Relaxed structures: HfO2

Films of HfO2 with (100) faces were cut to different thicknesses. Each has the bulk's composition, and bare surfaces. The in-plane lattice was held at the bulk's, and all atoms relaxed.

The (100) surface of HfO2 (Pca21), 5.2 Å film, relaxed in PBEsol (VASP):
12
Lattice="5.021 0 0 0 4.998 0 0 0 17.8794" pbc="T T F"
Hf 1.35 3.596 6.844
O 3.12 4.407 6.783
O 0.05 2.272 7.591
O 2.455 2.281 7.795
O 0.656 4.685 8.262
Hf 3.786 3.578 8.633
Hf 1.275 1.42 9.247
O 3.167 0.313 9.617
O 4.965 2.717 10.084
O 2.561 2.726 10.289
Hf 3.861 1.402 11.035
O 0.61 0.591 11.096

The (100) surface of HfO2 (Pca21), 7.8 Å film, relaxed in PBEsol (VASP):
18
Lattice="5.021 0 0 0 4.998 0 0 0 20.4948" pbc="T T F"
Hf 1.389 3.58 6.822
O 3.134 4.429 6.779
O 0.067 2.289 7.602
O 2.488 2.352 7.863
O 0.629 4.717 8.169
Hf 3.821 3.674 8.677
Hf 1.237 1.404 9.18
O 3.109 0.37 9.587
O 5.019 2.765 10.154
O 2.509 2.765 10.341
O 0.599 0.37 10.908
Hf 3.748 1.404 11.314
Hf 1.31 3.674 11.818
O 3.14 4.717 12.326
O 4.998 2.352 12.632
O 2.578 2.289 12.893
Hf 3.899 3.58 13.673
O 0.623 4.429 13.715

The (100) surface of HfO2 (Pca21), 10.5 Å film, relaxed in PBEsol (VASP):
24
Lattice="5.021 0 0 0 4.998 0 0 0 23.1101" pbc="T T F"
Hf 1.409 3.576 6.818
O 3.152 4.425 6.775
O 0.089 2.282 7.603
O 2.51 2.356 7.87
O 0.64 4.71 8.158
Hf 3.841 3.67 8.682
Hf 1.254 1.4 9.172
O 3.103 0.344 9.582
O 0 2.753 10.169
O 2.513 2.692 10.379
O 0.561 0.351 10.851
Hf 3.765 1.331 11.359
Hf 1.255 3.667 11.751
O 3.071 4.647 12.259
O 0.002 2.306 12.731
O 2.51 2.244 12.941
O 0.592 4.654 13.528
Hf 3.764 3.598 13.938
Hf 1.33 1.328 14.428
O 3.151 0.288 14.952
O 0 2.642 15.24
O 2.6 2.716 15.508
O 0.641 0.573 16.335
Hf 3.92 1.422 16.292
